Relaxed structures from a DFT study of P on Zr's site in HfZrO4 (Cmmm)

They can include metastable forms and reference structures, such as a clean host or a free molecule. Learned potentials proposed many of the starting structures, and made any amorphous part.

A periodic cell (Hf12O48PZr11, charge +1), relaxed in r2SCAN:
72
Lattice="6.855 -6.8707 0 -6.855 -6.8707 0 0 0 -9.7154" pbc="T T T"
O -1.361 -10.307 -9.71
Hf -6.827 -6.885 -9.679
Hf -0.042 -6.884 -9.678
Hf -3.438 -3.482 -9.669
O 1.341 -3.436 -9.71
O -4.605 -6.952 -9.357
O -2.271 -6.95 -9.356
O 0 -12.423 -8.096
Zr 0.006 -10.317 -8.095
O 3.419 -8.949 -8.096
O -3.436 -8.836 -8.096
O 0.019 -8.207 -8.096
P -3.435 -7.197 -8.095
Zr 3.422 -6.867 -8.096
O -0.017 -5.552 -8.096
O -3.439 -4.715 -8.097
O 3.417 -4.698 -8.096
Zr -0.027 -3.445 -8.096
O -0.04 -1.335 -8.096
O -4.604 -6.95 -6.836
O -2.268 -6.95 -6.834
O -1.362 -10.308 -6.482
O 1.331 -10.28 -6.465
Hf -6.829 -6.885 -6.513
Hf -0.043 -6.885 -6.513
O 2.042 -6.855 -6.475
O 4.795 -6.854 -6.476
Hf -3.438 -3.483 -6.524
O -1.351 -3.411 -6.465
O 1.341 -3.435 -6.483
Hf 3.417 -3.452 -6.442
O 0.111 -12.437 -4.891
Zr -0.008 -10.307 -4.865
O -3.437 -8.961 -4.86
O -0.109 -8.179 -4.873
Zr -3.439 -6.864 -4.9
Zr 3.416 -6.904 -4.862
O -0.127 -5.566 -4.891
O -3.438 -4.792 -4.877
O 3.417 -4.747 -4.866
Zr -0.011 -3.435 -4.864
O 0.091 -1.308 -4.873
O 3.418 -8.981 -4.839
O -1.357 -10.355 -3.239
O 1.333 -10.279 -3.238
Hf 3.417 -10.296 -3.239
Hf -6.839 -6.863 -3.238
O -4.734 -6.875 -3.238
O -2.139 -6.874 -3.238
Hf -0.038 -6.863 -3.239
O 2.049 -6.851 -3.239
O 4.789 -6.851 -3.239
O 1.337 -3.484 -3.238
O -1.353 -3.409 -3.239
Hf 3.417 -3.435 -3.24
O 0.11 -12.437 -1.585
Zr -0.008 -10.307 -1.613
O -3.436 -8.962 -1.617
O 3.417 -8.981 -1.638
O -0.11 -8.178 -1.603
Zr -3.438 -6.864 -1.576
Zr 3.417 -6.903 -1.616
O -0.128 -5.567 -1.585
O -3.436 -4.792 -1.599
O 3.417 -4.746 -1.611
Zr -0.012 -3.435 -1.613
O 0.09 -1.308 -1.604
O 1.329 -10.28 -0.012
O 2.043 -6.855 -0.002
O 4.794 -6.853 -0.001
Hf 3.417 -3.453 -0.034
O -1.35 -3.411 -0.012

A periodic cell (Hf12O48PZr11, charge -1), relaxed in r2SCAN:
72
Lattice="6.855 -6.8707 0 -6.855 -6.8707 0 0 0 -9.7154" pbc="T T T"
O -1.351 -10.266 -9.691
Hf -3.428 -3.46 -9.662
O 1.35 -3.395 -9.69
O 0.026 -12.431 -8.087
Zr 0.018 -10.324 -8.087
O 3.427 -8.906 -8.087
O 0.03 -8.21 -8.096
Zr 3.425 -6.841 -8.116
O -0.027 -5.561 -8.087
O 3.426 -4.69 -8.088
O -3.43 -4.608 -8.075
Zr -0.02 -3.453 -8.087
O -0.033 -1.34 -8.095
O -3.429 -8.887 -7.935
P -3.431 -7.222 -7.689
O -1.348 -10.329 -6.468
O 1.338 -10.274 -6.459
O -4.675 -7.072 -6.519
O -2.178 -7.071 -6.514
Hf -0.007 -6.901 -6.501
O 2.061 -6.841 -6.474
O 4.793 -6.841 -6.474
O 1.346 -3.458 -6.467
Hf -3.428 -3.446 -6.506
O -1.34 -3.404 -6.46
Hf 0.003 -0.03 -6.501
Hf 3.426 -3.493 -6.39
O 0.064 -12.433 -4.899
Zr 0.004 -10.313 -4.853
O 0.006 -8.2 -4.863
Zr 3.427 -6.906 -4.855
O -0.065 -5.562 -4.898
O -3.428 -4.775 -4.867
Zr -0.007 -3.443 -4.852
O -0.008 -1.329 -4.863
O -3.427 -9.008 -4.812
O 3.427 -8.971 -4.821
O 3.427 -4.775 -4.819
Zr -3.425 -6.872 -4.734
O 2.084 -6.829 -3.254
O 4.77 -6.828 -3.253
Hf 0.002 -13.733 -3.241
O -1.346 -10.318 -3.238
O 1.344 -10.335 -3.239
O -4.791 -6.881 -3.239
O -2.064 -6.881 -3.238
Hf -0.002 -6.862 -3.239
O -1.346 -3.464 -3.238
Hf -3.428 -3.438 -3.219
O 1.344 -3.447 -3.24
Hf 3.427 -3.434 -3.195
O 0.091 -8.207 -1.664
O -0.089 -1.336 -1.664
O -0.049 -12.406 -1.636
Zr 0.002 -10.302 -1.614
O -3.43 -8.993 -1.624
O 3.427 -8.959 -1.643
Zr 3.428 -6.882 -1.615
O 0.053 -5.534 -1.636
O -3.431 -4.733 -1.606
Zr -0.002 -3.431 -1.614
Zr -3.43 -6.844 -1.457
O 3.426 -4.729 -1.549
O -4.902 -6.964 -0.175
O -1.953 -6.961 -0.183
Hf -3.428 -10.256 0.001
O 1.334 -10.302 -0.002
Hf -6.839 -6.884 -0.015
Hf -0.02 -6.883 -0.017
O 2.102 -6.845 0
O 4.751 -6.845 0
O -1.336 -3.432 -0.003

A periodic cell (Hf12O48PZr11, atomic moments summing to 0.7 μB), relaxed in r2SCAN:
72
Lattice="6.855 -6.8707 0 -6.855 -6.8707 0 0 0 -9.7154" pbc="T T T"
O -1.356 -10.266 -9.699
Hf -3.428 -3.486 -9.658
O 1.355 -3.395 -9.699
O 0.005 -12.423 -8.09
Zr 0.017 -10.316 -8.094
O 3.426 -8.931 -8.087
O 0.045 -8.204 -8.094
Zr 3.427 -6.865 -8.131
O -0.006 -5.552 -8.09
O -3.429 -4.673 -8.08
O 3.426 -4.685 -8.095
Zr -0.019 -3.445 -8.095
O -0.047 -1.334 -8.093
O -3.429 -8.816 -7.973
P -3.429 -7.274 -7.626
O -4.643 -7.022 -6.631
O -2.213 -7.022 -6.631
O -1.357 -10.314 -6.478
O 1.34 -10.278 -6.463
Hf 0.043 -6.887 -6.514
Hf 6.81 -6.887 -6.513
O 2.071 -6.841 -6.472
O 4.782 -6.841 -6.472
Hf -3.428 -3.477 -6.513
O -1.342 -3.409 -6.464
O 1.355 -3.443 -6.478
Hf 3.427 -3.524 -6.393
O 0.075 -12.43 -4.903
Zr 0.002 -10.305 -4.862
O -0.034 -8.185 -4.877
O -0.077 -5.559 -4.903
O -3.428 -4.792 -4.868
Zr -0.004 -3.434 -4.862
O 0.032 -1.314 -4.877
O -3.428 -8.985 -4.845
O 3.427 -8.985 -4.832
Zr 3.427 -6.926 -4.843
O 3.427 -4.772 -4.83
Zr -3.427 -6.865 -4.667
O 2.08 -6.842 -3.252
O 4.774 -6.842 -3.251
Hf -0.001 -13.727 -3.244
Hf -3.428 -10.288 -3.214
O -1.349 -10.324 -3.244
O 1.343 -10.313 -3.245
O -4.781 -6.878 -3.21
O -2.075 -6.878 -3.209
Hf 0 -6.856 -3.244
O 1.347 -3.453 -3.245
Hf -3.428 -3.441 -3.218
O -1.345 -3.442 -3.244
O 0.047 -8.194 -1.655
O -0.047 -1.323 -1.654
O -0.012 -12.41 -1.629
Zr 0.002 -10.298 -1.617
O -3.429 -8.986 -1.625
O 3.426 -8.975 -1.638
Zr 3.427 -6.906 -1.61
O 0.013 -5.539 -1.63
O -3.429 -4.755 -1.604
O 3.426 -4.735 -1.582
Zr -0.002 -3.427 -1.617
Zr -3.429 -6.855 -1.385
O 1.336 -10.303 -0.007
O -4.85 -6.958 -0.025
O -2.005 -6.957 -0.029
Hf -6.822 -6.88 -0.01
Hf -0.034 -6.879 -0.011
O 2.097 -6.845 -0.003
O 4.757 -6.845 -0.003
O -1.338 -3.432 -0.008
Hf 3.427 -3.437 -0.039

A periodic cell (Hf12O48PZr11, charge +1), relaxed in r2SCAN:
72
Lattice="6.855 -6.8707 0 -6.855 -6.8707 0 0 0 -9.7154" pbc="T T T"
O -1.328 -10.317 -9.694
Hf 0.112 -6.872 -9.68
Hf -3.403 -3.469 -9.672
O -2.423 -6.935 -9.129
O 0.029 -12.429 -8.129
Zr 0.06 -10.326 -8.108
O 3.449 -8.911 -8.105
O 0.069 -8.204 -8.112
Zr 3.492 -6.871 -8.119
O 0.01 -5.561 -8.089
O 3.453 -4.725 -8.106
O -3.373 -4.627 -8.098
Zr 0.016 -3.442 -8.105
O 0 -1.329 -8.125
O -3.3 -8.921 -8.006
P -3.08 -7.378 -7.775
O -4.367 -6.935 -6.973
O -2.033 -7.112 -6.627
Hf 6.841 -6.882 -6.559
O -1.308 -10.344 -6.471
O 1.38 -10.261 -6.49
Hf 0.107 -6.891 -6.479
O 2.129 -6.839 -6.497
O 4.836 -6.845 -6.47
Hf -3.385 -3.467 -6.531
O 1.399 -3.472 -6.508
O -1.296 -3.389 -6.46
Hf 3.472 -3.559 -6.406
O 0.191 -12.444 -4.94
Zr 0.071 -10.309 -4.871
O -3.454 -8.986 -4.891
O 0.049 -8.188 -4.857
O -0.018 -5.564 -4.889
O -3.426 -4.803 -4.901
Zr 0.063 -3.434 -4.874
O 0.167 -1.304 -4.931
O 3.443 -8.985 -4.83
Zr -3.463 -6.87 -4.78
Zr 3.409 -6.934 -4.841
O 3.448 -4.779 -4.814
O -1.32 -10.305 -3.291
Hf -6.827 -6.865 -3.276
O -2.099 -6.892 -3.324
O 4.802 -6.858 -3.296
O -1.312 -3.447 -3.29
Hf -3.394 -10.269 -3.231
O 1.377 -10.319 -3.216
O -4.728 -6.886 -3.187
Hf -0.03 -6.864 -3.231
O 2.07 -6.854 -3.226
Hf -3.393 -3.456 -3.237
O 1.38 -3.449 -3.218
O -0.057 -12.41 -1.68
O 3.46 -8.977 -1.665
Zr 3.487 -6.912 -1.663
O -0.081 -1.33 -1.697
Zr -0.009 -10.318 -1.628
O -3.312 -8.973 -1.597
O -0.114 -8.167 -1.581
O -0.127 -5.568 -1.573
O -3.318 -4.779 -1.602
O 3.463 -4.748 -1.625
Zr -0.011 -3.414 -1.629
Zr -3.455 -6.86 -1.464
O -4.909 -6.938 -0.24
Hf 3.456 -3.489 -0.05
O 1.36 -10.294 -0.046
Hf -6.843 -6.878 -0.046
O 2.087 -6.842 -0.025
O 4.757 -6.847 -0.026
O -1.311 -3.394 -0.003
O 1.382 -3.419 -0.015

A periodic cell (Hf12O48PZr11, charge -1), relaxed in r2SCAN:
72
Lattice="6.855 -6.8707 0 -6.855 -6.8707 0 0 0 -9.7154" pbc="T T T"
Hf 3.407 -10.319 -9.678
Hf 6.835 -6.886 -9.707
O 1.323 -3.451 -9.708
O -4.728 -7.056 -9.46
O 0.002 -12.418 -8.1
Zr -0.012 -10.294 -8.101
O -3.622 -8.915 -8.099
O 3.444 -8.905 -8.1
O 0.02 -8.189 -8.1
P -3.741 -7.239 -8.097
Zr 3.423 -6.843 -8.101
O -0.011 -5.554 -8.1
O 3.451 -4.697 -8.099
O -3.488 -4.603 -8.1
Zr -0.046 -3.46 -8.101
O -0.083 -1.342 -8.1
O -4.727 -7.056 -6.739
O -1.373 -10.264 -6.48
O 1.317 -10.266 -6.484
Hf 3.408 -10.32 -6.521
Hf -0.002 -6.874 -6.476
Hf 6.835 -6.887 -6.493
O 2.126 -6.835 -6.478
O 4.8 -6.838 -6.475
O -1.356 -3.433 -6.458
O 1.322 -3.45 -6.492
Hf 3.398 -3.447 -6.442
O -1.937 -6.93 -6.172
O 0.085 -12.422 -4.903
Zr 0.003 -10.285 -4.862
O -3.481 -8.988 -4.858
Zr -3.392 -6.853 -4.898
Zr 3.439 -6.89 -4.851
O -3.491 -4.751 -4.88
O 3.424 -4.741 -4.865
Zr -0.004 -3.444 -4.86
O 0.032 -1.313 -4.868
O 3.429 -8.963 -4.828
O 0.12 -8.206 -4.825
O 0.083 -5.528 -4.842
Hf -3.446 -10.284 -3.242
O -1.356 -10.304 -3.241
O 1.332 -10.335 -3.242
Hf 3.408 -10.311 -3.241
Hf -6.788 -6.855 -3.241
O -4.769 -6.879 -3.24
O -2.073 -6.867 -3.241
Hf 0.013 -6.858 -3.242
O 2.117 -6.83 -3.243
O 4.815 -6.823 -3.242
O -1.359 -3.462 -3.242
O 1.338 -3.416 -3.243
O 3.428 -8.963 -1.657
O 0.121 -8.206 -1.66
O 0.084 -12.422 -1.581
Zr 0.004 -10.284 -1.621
O -3.482 -8.988 -1.625
Zr -3.395 -6.854 -1.58
Zr 3.438 -6.89 -1.633
O 0.085 -5.529 -1.643
O -3.492 -4.751 -1.603
O 3.424 -4.742 -1.619
Zr -0.003 -3.445 -1.625
O 0.031 -1.314 -1.616
O -1.937 -6.933 -0.311
O -1.374 -10.265 -0.004
O 1.317 -10.265 0
Hf -0.003 -6.874 -0.007
O 2.125 -6.835 -0.007
O 4.8 -6.838 -0.011
O -1.356 -3.434 -0.028
Hf 3.398 -3.448 -0.043

A periodic cell (Hf12O48PZr11, charge -1), relaxed in r2SCAN:
72
Lattice="6.855 -6.8707 0 -6.855 -6.8707 0 0 0 -9.7154" pbc="T T T"
O -1.294 -10.335 -9.712
Hf 0.056 -6.901 -9.709
Hf -3.379 -3.459 -9.682
O -2.092 -7.07 -9.464
O 0.046 -12.438 -8.103
Zr 0.074 -10.344 -8.103
O -3.198 -8.926 -8.103
O 3.44 -8.915 -8.103
O 0.117 -8.226 -8.103
P -3.078 -7.251 -8.102
Zr 3.468 -6.854 -8.103
O 0.031 -5.56 -8.103
O 3.435 -4.708 -8.103
O -3.339 -4.613 -8.104
Zr 0.041 -3.437 -8.103
O 0.014 -1.332 -8.103
O -2.092 -7.069 -6.742
O -1.295 -10.335 -6.496
O 1.384 -10.317 -6.462
Hf -6.815 -6.888 -6.479
Hf 0.056 -6.9 -6.497
O 2.09 -6.849 -6.478
O 4.767 -6.846 -6.482
Hf -3.381 -3.459 -6.525
O -1.29 -3.407 -6.488
O 1.401 -3.405 -6.482
Hf -3.37 -10.329 -6.444
O -4.883 -6.943 -6.173
Zr 0.031 -10.33 -4.863
O -3.34 -9 -4.861
O 0.003 -8.199 -4.872
Zr -3.425 -6.865 -4.903
Zr 3.452 -6.902 -4.857
O -0.054 -5.565 -4.907
O -3.334 -4.762 -4.884
O 3.463 -4.754 -4.869
Zr 0.022 -3.427 -4.866
O -0.05 -12.413 -4.845
O 3.457 -8.975 -4.831
O -0.086 -1.348 -4.828
Hf -3.381 -10.296 -3.245
O -1.309 -10.301 -3.245
O 1.387 -10.346 -3.246
Hf -6.833 -6.872 -3.245
O -4.747 -6.879 -3.246
O -2.052 -6.891 -3.243
Hf -0.033 -6.869 -3.246
O 2.075 -6.835 -3.247
O 4.772 -6.843 -3.246
Hf -3.381 -3.452 -3.246
O -1.305 -3.477 -3.244
O 1.385 -3.446 -3.247
O 3.456 -8.974 -1.661
O -0.087 -1.348 -1.662
O -0.05 -12.413 -1.646
Zr 0.033 -10.33 -1.627
O -3.344 -9 -1.629
O 0.004 -8.198 -1.62
Zr -3.427 -6.866 -1.585
Zr 3.451 -6.901 -1.637
O -0.052 -5.565 -1.584
O -3.335 -4.763 -1.606
O 3.463 -4.754 -1.622
Zr 0.026 -3.426 -1.625
O -4.884 -6.943 -0.313
Hf -3.369 -10.329 -0.046
O 1.384 -10.316 -0.029
Hf -6.818 -6.888 -0.01
O 2.091 -6.848 -0.014
O 4.764 -6.846 -0.011
O -1.288 -3.405 -0.004
O 1.402 -3.406 -0.007

A periodic cell (Hf12O48PZr11, atomic moments summing to 0.7 μB), relaxed in r2SCAN:
72
Lattice="6.855 -6.8707 0 -6.855 -6.8707 0 0 0 -9.7154" pbc="T T T"
O -1.316 -10.305 -9.706
Hf 0.111 -6.883 -9.704
O 2.112 -6.847 -9.714
Hf -3.391 -3.489 -9.675
O -2.114 -7.023 -9.41
O 0.026 -12.43 -8.104
Zr 0.06 -10.34 -8.101
O 3.451 -8.939 -8.103
O -3.28 -8.838 -8.102
O 0.093 -8.213 -8.104
P -2.961 -7.291 -8.102
Zr 3.545 -6.875 -8.104
O 0.038 -5.553 -8.103
O -3.366 -4.682 -8.104
O 3.449 -4.698 -8.103
Zr 0.023 -3.427 -8.105
O -0.011 -1.33 -8.103
O -2.113 -7.024 -6.795
O -1.318 -10.306 -6.5
O 1.376 -10.308 -6.465
Hf -6.779 -6.884 -6.485
Hf 0.112 -6.885 -6.502
O 2.114 -6.847 -6.493
O 4.786 -6.849 -6.463
Hf -3.392 -3.49 -6.532
O -1.302 -3.42 -6.483
O 1.392 -3.41 -6.486
Hf 3.465 -3.492 -6.423
O -4.811 -6.952 -6.334
O -0.001 -12.412 -4.856
Zr 0.025 -10.316 -4.868
O -3.355 -8.993 -4.865
O -0.013 -8.184 -4.884
Zr -3.479 -6.871 -4.891
Zr 3.442 -6.925 -4.854
O -0.05 -5.563 -4.907
O -3.356 -4.781 -4.88
O 3.454 -4.759 -4.864
Zr 0.018 -3.424 -4.865
O 3.456 -8.99 -4.841
O -0.039 -1.335 -4.837
Hf -3.39 -10.289 -3.246
O -1.317 -10.312 -3.246
O 1.376 -10.316 -3.246
O -4.758 -6.883 -3.244
O -2.077 -6.892 -3.245
Hf -0.053 -6.864 -3.245
O 2.071 -6.855 -3.245
Hf 6.84 -6.863 -3.246
O 4.772 -6.847 -3.245
Hf -3.391 -3.452 -3.245
O -1.313 -3.461 -3.244
O 1.38 -3.452 -3.245
O 3.453 -8.99 -1.65
O -0.038 -1.335 -1.655
O -0.002 -12.412 -1.635
Zr 0.026 -10.316 -1.623
O -3.354 -8.993 -1.625
O -0.014 -8.184 -1.606
Zr -3.477 -6.871 -1.596
Zr 3.441 -6.925 -1.637
O -0.05 -5.563 -1.583
O -3.356 -4.782 -1.61
O 3.454 -4.759 -1.627
Zr 0.021 -3.424 -1.622
O -4.813 -6.95 -0.158
Hf 3.466 -3.494 -0.068
O 1.375 -10.309 -0.025
Hf -6.781 -6.885 -0.006
O 4.786 -6.849 -0.029
O -1.303 -3.418 -0.009
O 1.395 -3.41 -0.005

A periodic cell (Hf24O96PZr23, charge +1), relaxed in r2SCAN:
144
Lattice="-13.71 0 0 -6.855 -6.8707 9.7154 -6.855 6.8707 9.7154" pbc="T T T"
O -4.798 0.002 0.006
Hf -6.775 -0.005 0.051
O -9.293 -0.069 0.592
Zr -3.386 -0.012 1.603
P -9.941 -0.521 1.933
O -11.22 -0.069 2.73
O -8.897 -0.256 3.079
O -15.741 -0.002 3.243
Hf -13.745 -0.008 3.164
Hf -6.745 -0.027 3.245
O -4.729 -0.013 3.238
O -10.322 -2.12 4.834
O -13.578 -1.308 4.797
O -13.563 1.298 4.791
O -6.888 1.301 4.824
O -10.297 2.065 4.817
O -17.129 -2.111 4.867
O -6.829 -1.328 4.856
Zr -17.121 -0.005 4.887
Zr -10.302 -0.006 4.9
O -17.13 2.107 4.862
Hf -13.686 0 6.45
O -8.947 -0.019 6.405
O -12.363 -3.457 6.498
O -5.501 -3.453 6.497
Hf -17.129 -3.446 6.501
O -15.044 -3.409 6.458
Hf -10.283 -3.425 6.513
O -8.208 -3.408 6.459
O -15.754 0.006 6.456
O -11.592 -0.016 6.462
Hf -6.839 0 6.478
O -4.762 0.017 6.471
O -15.045 3.397 6.46
O -12.362 3.439 6.491
Hf -10.278 3.423 6.468
O -8.203 3.394 6.46
O -5.498 3.434 6.49
Hf -17.126 3.456 6.463
O -6.947 -5.538 8.071
O -17.072 -4.771 8.128
O -10.28 -4.76 8.104
Zr -13.73 -3.431 8.106
Zr -6.874 -3.441 8.1
O -17.129 -2.097 8.072
O -10.274 -2.109 8.112
O -13.687 -1.319 8.07
O -6.877 -1.314 8.084
Zr -17.12 -0.041 8.107
Zr -10.251 0.001 8.136
O -13.687 1.314 8.074
O -6.875 1.316 8.088
O -17.127 2.114 8.094
O -10.269 2.095 8.093
Zr -13.718 3.425 8.097
Zr -6.869 3.442 8.091
O -10.281 4.743 8.088
O -17.06 4.758 8.117
O -6.971 5.527 8.06
O -13.833 -5.567 8.165
O -13.816 5.556 8.16
O -12.367 -3.454 9.716
O -19.23 -3.419 9.695
O -15.047 -3.381 9.719
Hf -10.285 -3.444 9.734
O -8.207 -3.429 9.727
Hf -20.56 -0.004 9.718
O -18.476 0.023 9.7
O -15.781 0.023 9.711
Hf -13.697 -0.01 9.703
O -11.614 -0.004 9.709
O -8.935 -0.002 9.733
Hf -17.129 3.381 9.656
O -15.053 3.41 9.735
O -12.36 3.423 9.707
Hf -10.278 3.424 9.716
O -8.198 3.413 9.72
O -19.203 3.463 9.714
O -8.985 6.86 9.706
Hf -17.141 -3.46 9.767
O -20.57 -5.55 11.321
O -10.277 -4.775 11.344
O -17.109 -4.624 11.337
Zr -20.549 -3.429 11.331
Zr -13.724 -3.43 11.341
O -10.287 -2.116 11.343
O -17.143 -2.046 11.337
O -20.568 -1.319 11.339
O -13.703 -1.324 11.33
Zr -17.133 0.007 11.34
O -20.572 1.317 11.336
O -13.694 1.306 11.329
O -10.282 2.11 11.341
O -17.141 2.152 11.328
Zr -20.561 3.42 11.332
Zr -13.692 3.401 11.342
O -10.274 4.756 11.337
O -20.594 5.537 11.323
O -13.66 5.525 11.333
O -13.714 -5.562 11.359
Zr -10.293 -0.002 11.378
O -17.017 4.814 11.43
Hf -17.13 -3.455 12.898
O -18.498 0.031 12.947
O -19.197 3.411 12.937
O -12.357 -3.451 12.952
O -21.904 -3.45 12.96
O -19.219 -3.398 12.951
O -15.043 -3.404 12.972
Hf -10.275 -3.436 12.956
O -22.657 0 12.981
Hf -20.583 -0.002 12.964
O -15.806 0.027 12.971
Hf -13.715 -0.01 12.958
O -11.638 -0.003 12.97
Hf -17.125 3.305 13.038
O -21.897 3.44 12.965
O -15.047 3.404 12.966
O -12.351 3.433 12.96
Hf -10.27 3.426 12.966
Zr -20.54 -3.429 14.562
Zr -13.698 -3.432 14.57
O -17.15 -2.121 14.602
O -10.29 -2.114 14.574
O -20.57 -1.322 14.592
O -13.708 -1.329 14.576
Zr -17.186 -0.062 14.575
Zr -24.003 0.007 14.63
O -20.573 1.32 14.593
O -13.702 1.316 14.575
O -23.998 2.112 14.584
O -17.147 2.088 14.629
Zr -20.54 3.425 14.574
Zr -13.688 3.417 14.585
O -22.672 -0.011 16.201
Hf -20.63 -0.002 16.217
O -18.525 -0.007 16.224
O -15.821 -0.002 16.172
Hf -13.727 -0.003 16.194
O -11.64 -0.007 16.26
Zr -17.125 -0.009 17.775
Zr -24.084 0.007 17.933
O -25.505 -0.077 19.222
Hf -13.73 -0.004 19.402

A periodic cell (Hf24O96PZr23, charge -1), relaxed in r2SCAN:
144
Lattice="-13.71 0 0 -6.855 -6.8707 9.7154 -6.855 6.8707 9.7154" pbc="T T T"
O -4.751 -0.01 0.015
O -2.104 -0.011 0.015
Zr -3.428 -0.013 1.605
P -10.284 -0.367 2.019
O -11.521 -0.211 3.19
O -9.042 -0.211 3.193
Hf -13.71 -0.029 3.224
Hf -6.857 -0.029 3.224
O -15.77 -0.008 3.255
O -4.795 -0.007 3.255
O -13.636 1.302 4.838
O -6.929 1.302 4.838
O -10.282 2.08 4.849
Zr -13.712 -3.446 4.88
Zr -6.854 -3.446 4.88
O -17.138 -2.104 4.871
O -10.283 -2.137 4.908
O -13.697 -1.326 4.869
O -6.868 -1.327 4.869
Zr -17.138 -0.001 4.862
Zr -10.281 -0.01 4.945
O -17.137 2.105 4.868
Zr -13.705 3.431 4.866
Zr -6.86 3.431 4.866
Hf -17.137 -3.427 6.515
O -15.053 -3.431 6.493
O -12.361 -3.426 6.492
Hf -10.283 -3.444 6.529
O -8.204 -3.426 6.492
O -5.512 -3.431 6.493
O -15.787 0.03 6.48
Hf -13.714 0.002 6.485
O -11.624 -0.018 6.511
O -8.941 -0.018 6.512
Hf -6.851 0.002 6.485
O -4.779 0.03 6.48
Hf -17.138 3.443 6.492
O -15.052 3.41 6.488
O -12.36 3.395 6.485
Hf -10.283 3.416 6.479
O -8.205 3.396 6.485
O -5.513 3.41 6.488
O -13.65 -5.537 8.091
O -6.914 -5.537 8.091
O -10.283 -4.765 8.132
O -17.138 -4.723 8.114
Zr -13.705 -3.447 8.114
Zr -6.86 -3.447 8.114
O -17.138 -2.073 8.088
O -10.283 -2.119 8.138
O -13.703 -1.32 8.101
O -6.862 -1.32 8.101
Zr -17.137 -0.004 8.113
O -13.701 1.319 8.109
O -6.864 1.319 8.109
O -10.283 2.095 8.118
Zr -13.701 3.444 8.107
Zr -6.864 3.444 8.107
O -17.138 4.746 8.078
O -10.283 4.735 8.103
O -13.611 5.524 8.074
O -6.953 5.524 8.074
Zr -10.283 -0.007 8.159
O -17.138 2.141 8.152
O -19.229 -3.413 9.717
O -15.046 -3.413 9.716
O -12.364 -3.44 9.745
O -8.202 -3.439 9.744
Hf -20.563 -0.009 9.726
O -18.485 0.029 9.722
O -15.79 0.028 9.722
Hf -13.713 -0.009 9.726
O -8.937 -0.006 9.75
O -12.364 3.41 9.736
Hf -10.283 3.428 9.732
O -8.202 3.411 9.735
O -19.215 3.472 9.735
Hf -17.138 3.49 9.7
O -15.06 3.473 9.735
Hf -20.543 6.862 9.712
Hf -13.733 6.862 9.712
Hf -17.138 -3.453 9.773
Hf -10.283 -3.453 9.753
O -11.628 -0.006 9.75
Zr -20.544 -3.448 11.349
Zr -13.732 -3.448 11.349
O -20.558 -1.328 11.347
O -13.717 -1.328 11.346
O -20.564 1.318 11.344
O -13.712 1.317 11.344
O -17.137 2.181 11.34
O -20.588 5.531 11.347
O -13.688 5.531 11.347
O -20.535 -5.561 11.359
O -13.741 -5.561 11.359
O -10.283 -4.769 11.365
O -17.138 -4.604 11.354
O -10.283 -2.118 11.36
O -17.138 -2.031 11.35
Zr -17.137 0.037 11.351
Zr -10.282 -0.004 11.398
O -10.282 2.108 11.357
Zr -20.564 3.425 11.352
Zr -13.711 3.425 11.353
O -10.283 4.747 11.354
O -17.138 4.855 11.503
Hf -17.138 -3.44 12.916
O -21.909 -3.451 12.966
O -12.367 -3.451 12.966
O -19.224 -3.409 12.977
O -15.052 -3.409 12.977
Hf -10.283 -3.436 12.979
O -22.64 -0.002 12.978
Hf -20.565 -0.008 12.969
O -18.483 0.034 12.964
O -15.792 0.033 12.964
Hf -13.71 -0.008 12.969
O -11.635 -0.002 12.978
O -21.91 3.434 12.972
O -19.216 3.419 12.974
Hf -17.138 3.362 13.047
O -15.059 3.42 12.974
O -12.365 3.434 12.972
Hf -10.283 3.427 12.981
O -23.993 -2.121 14.59
O -17.138 -2.117 14.618
O -20.545 -1.333 14.581
O -13.729 -1.333 14.581
Zr -23.992 0.006 14.65
Zr -17.137 -0.044 14.597
O -20.554 1.323 14.58
O -13.722 1.323 14.579
O -23.992 2.123 14.595
O -17.137 2.095 14.633
O -22.626 -0.001 16.179
Hf -20.575 -0.002 16.208
O -18.477 0.004 16.196
O -15.798 0.004 16.196
Hf -13.7 -0.002 16.208
O -11.649 -0.001 16.179
Zr -17.138 -0.016 17.823
Zr -23.993 0.031 17.943
O -25.471 -0.093 19.225
O -22.514 -0.094 19.222
